Relaxed structures: WMoO6

One point defect at a time was put into WMoO6: W-on-Mo antisite; H interstitial; F interstitial. The perfect cell has 32 atoms. Its lattice was held, and the atoms relaxed.

A neutral W-on-Mo antisite in WMoO6 (Amm2), 32-atom cell, relaxed in rev-vdW-DF2 (VASP):
32
Lattice="0 -7.5562 0 -3.7635 -1.889 -7.1614 3.7635 1.889 -7.1614" pbc="T T T"
O -0.003 -5.667 -13.125
O -0.001 -1.889 -13.135
W -0.003 -3.777 -12.842
W 0.002 0 -12.848
O -0.024 -7.564 -11.137
O -0.012 -3.769 -11.131
O -1.888 -5.664 -10.33
O 1.882 -5.667 -10.349
O -1.876 -1.892 -10.33
O 1.882 -1.889 -10.336
Mo -1.894 -5.667 -8.657
Mo -1.869 -1.889 -8.657
Mo 1.882 -1.889 -8.662
W 1.882 -5.667 -8.641
O -1.882 -7.556 -8.373
O -1.882 -3.778 -8.369
O 1.881 -3.763 -8.367
O 1.883 -0.015 -8.367
O 0.001 -5.668 -8.122
O -0.005 -1.888 -8.121
O -1.881 -5.668 -6.171
O 1.882 -5.667 -6.217
O -1.882 -1.888 -6.171
O 1.882 -1.889 -6.179
O 0.001 -3.778 -5.974
O 0.003 0 -5.964
W -0.002 -5.667 -5.686
W 0.003 -1.89 -5.68
O 0.024 -5.659 -3.976
O 0.012 -1.898 -3.97
O -0.001 -7.555 -0.961
O 0.005 -3.779 -0.959

A neutral H interstitial in WMoO6 (Amm2), 32-atom cell, spin-polarized, relaxed in rev-vdW-DF2 (VASP):
33
Lattice="0 -7.5562 0 -3.7635 -1.889 -7.1614 3.7635 1.889 -7.1614" pbc="T T T"
O 0.599 -5.667 -13.114
O -0.125 -1.89 -13.053
W 0.022 -0.033 -12.851
W 0.02 -3.747 -12.848
O -0.02 -7.503 -11.143
O -0.028 -3.832 -11.14
O -1.909 -5.686 -10.351
O -1.854 -1.87 -10.351
O 1.882 -5.667 -10.285
O 1.882 -1.889 -10.296
Mo -1.887 -5.665 -8.677
Mo -1.877 -1.891 -8.677
Mo 1.882 -5.667 -8.612
Mo 1.882 -1.889 -8.619
O -1.882 -7.556 -8.397
O -1.882 -3.778 -8.444
O 1.883 -3.776 -8.32
O 1.881 -0.002 -8.32
O -0.012 -5.673 -8.039
O -0.008 -1.883 -8.036
O 1.882 -5.667 -6.133
O -1.883 -5.385 -6.12
O -1.881 -2.171 -6.12
O 1.882 -1.889 -6.134
H -1.882 -7.556 -5.997
O -0.599 -7.557 -5.953
O 0.125 -3.777 -5.892
W -0.022 -5.634 -5.69
W -0.02 -1.92 -5.687
O 0.02 -5.72 -3.981
O 0.028 -1.835 -3.978
O 0.008 -3.784 -0.874
O 0.012 0.006 -0.878

A neutral F interstitial in WMoO6 (Amm2), 32-atom cell, spin-polarized, relaxed in rev-vdW-DF2 (VASP):
33
Lattice="0 -7.5562 0 -3.7635 -1.889 -7.1614 3.7635 1.889 -7.1614" pbc="T T T"
O -0.141 -5.655 -13.25
O -0.119 -1.875 -13.062
W 0.015 -3.748 -12.86
W 0.047 0.014 -12.854
O 0.037 -3.817 -11.152
O 0.107 -7.501 -11.146
O -1.889 -5.781 -10.347
O 1.882 -1.889 -10.324
O -1.875 -1.775 -10.347
O 1.882 -5.667 -10.163
Mo -1.893 -5.676 -8.672
Mo -1.87 -1.881 -8.672
O -1.882 -3.778 -8.556
Mo 1.882 -1.889 -8.648
Mo 1.882 -5.667 -8.513
O -1.882 -7.556 -8.299
O 1.896 -3.751 -8.298
O 1.867 -0.027 -8.298
O -0.012 -5.649 -8.065
O -0.01 -1.911 -8.129
O -1.894 -5.406 -6.293
O -1.869 -2.15 -6.293
O 1.882 -1.889 -6.161
O 1.882 -5.667 -6.108
O 0.141 -0.012 -6.089
O 0.119 -3.792 -5.9
W -0.047 -5.681 -5.693
W -0.015 -1.919 -5.699
F -1.882 -7.556 -5.276
O -0.107 -5.723 -3.985
O -0.037 -1.85 -3.991
O 0.01 -3.756 -0.967
O 0.012 -0.018 -0.903
